Relaxed structures: Pb3Cd2S5

In Pb3Cd2S5, every Cd atom was replaced by Be or Mg. Each began in the structure of Pb3Cd2S5, and the atoms and the lattice relaxed within its symmetry.

Pb3Be2S5 (I4/mmm), unstable to distortion according to a learned potential, relaxed in PBEsol (VASP):
{"group": "I4/mmm", "cell": {"a": 4.062, "c": 26.225}, "sites": [["Be", "4e", 0, 0, 0.2078], ["Pb", "2a", 0, 0, 0], ["Pb", "4e", 0, 0, 0.3843], ["S", "2b", 0, 0, 0.5], ["S", "4e", 0, 0, 0.1272], ["S", "4e", 0, 0, 0.2844]]}

Pb3Be2S5 (I4/mmm), unstable to distortion according to a learned potential, relaxed in r2SCAN (our DFT code):
{"group": "I4/mmm", "cell": {"a": 4.149, "c": 26.45}, "sites": [["Be", "4e", 0, 0, 0.2084], ["Pb", "2a", 0, 0, 0], ["Pb", "4e", 0, 0, 0.3816], ["S", "2b", 0, 0, 0.5], ["S", "4e", 0, 0, 0.1293], ["S", "4e", 0, 0, 0.2834]]}

Pb3Mg2S5 (I4/mmm), unstable to distortion according to a learned potential, relaxed in HSE06 (our DFT code) (doubtful: two programs disagree under PBEsol):
{"group": "I4/mmm", "cell": {"a": 4.091, "c": 28.129}, "sites": [["Mg", "4e", 0, 0, 0.2046], ["Pb", "2a", 0, 0, 0], ["Pb", "4e", 0, 0, 0.3917], ["S", "2b", 0, 0, 0.5], ["S", "4e", 0, 0, 0.1135], ["S", "4e", 0, 0, 0.2926]]}

Pb3Mg2S5 (I4/mmm), unstable to distortion according to a learned potential, relaxed in PBEsol (VASP) (doubtful: two programs disagree under PBEsol):
{"group": "I4/mmm", "cell": {"a": 4.053, "c": 27.886}, "sites": [["Mg", "4e", 0, 0, 0.2041], ["Pb", "2a", 0, 0, 0], ["Pb", "4e", 0, 0, 0.3931], ["S", "2b", 0, 0, 0.5], ["S", "4e", 0, 0, 0.1118], ["S", "4e", 0, 0, 0.2931]]}

Pb3Mg2S5 (I4/mmm), unstable to distortion according to a learned potential, relaxed in r2SCAN (our DFT code) (doubtful: two programs disagree under PBEsol):
{"group": "I4/mmm", "cell": {"a": 4.095, "c": 28.164}, "sites": [["Mg", "4e", 0, 0, 0.2046], ["Pb", "2a", 0, 0, 0], ["Pb", "4e", 0, 0, 0.3921], ["S", "2b", 0, 0, 0.5], ["S", "4e", 0, 0, 0.1133], ["S", "4e", 0, 0, 0.2927]]}

Pb3Mg2S5 (I4/mmm), held on the lattice of Pb3Cd2S5, relaxed in HSE06 (our DFT code):
{"group": "I4/mmm", "cell": {"a": 4.14, "c": 28.328}, "sites": [["Mg", "4e", 0, 0, 0.2048], ["Pb", "2a", 0, 0, 0], ["Pb", "4e", 0, 0, 0.3909], ["S", "2b", 0, 0, 0.5], ["S", "4e", 0, 0, 0.1141], ["S", "4e", 0, 0, 0.2923]]}

Pb3Mg2S5 (I4/mmm), held on the lattice of Pb3Cd2S5, relaxed in PBEsol (VASP):
{"group": "I4/mmm", "cell": {"a": 4.091, "c": 28.059}, "sites": [["Mg", "4e", 0, 0, 0.2042], ["Pb", "2a", 0, 0, 0], ["Pb", "4e", 0, 0, 0.3927], ["S", "2b", 0, 0, 0.5], ["S", "4e", 0, 0, 0.1122], ["S", "4e", 0, 0, 0.2929]]}

Pb3Mg2S5 (I4/mmm), held on the lattice of Pb3Cd2S5, relaxed in r2SCAN (our DFT code):
{"group": "I4/mmm", "cell": {"a": 4.14, "c": 28.364}, "sites": [["Mg", "4e", 0, 0, 0.2048], ["Pb", "2a", 0, 0, 0], ["Pb", "4e", 0, 0, 0.3914], ["S", "2b", 0, 0, 0.5], ["S", "4e", 0, 0, 0.1139], ["S", "4e", 0, 0, 0.2925]]}
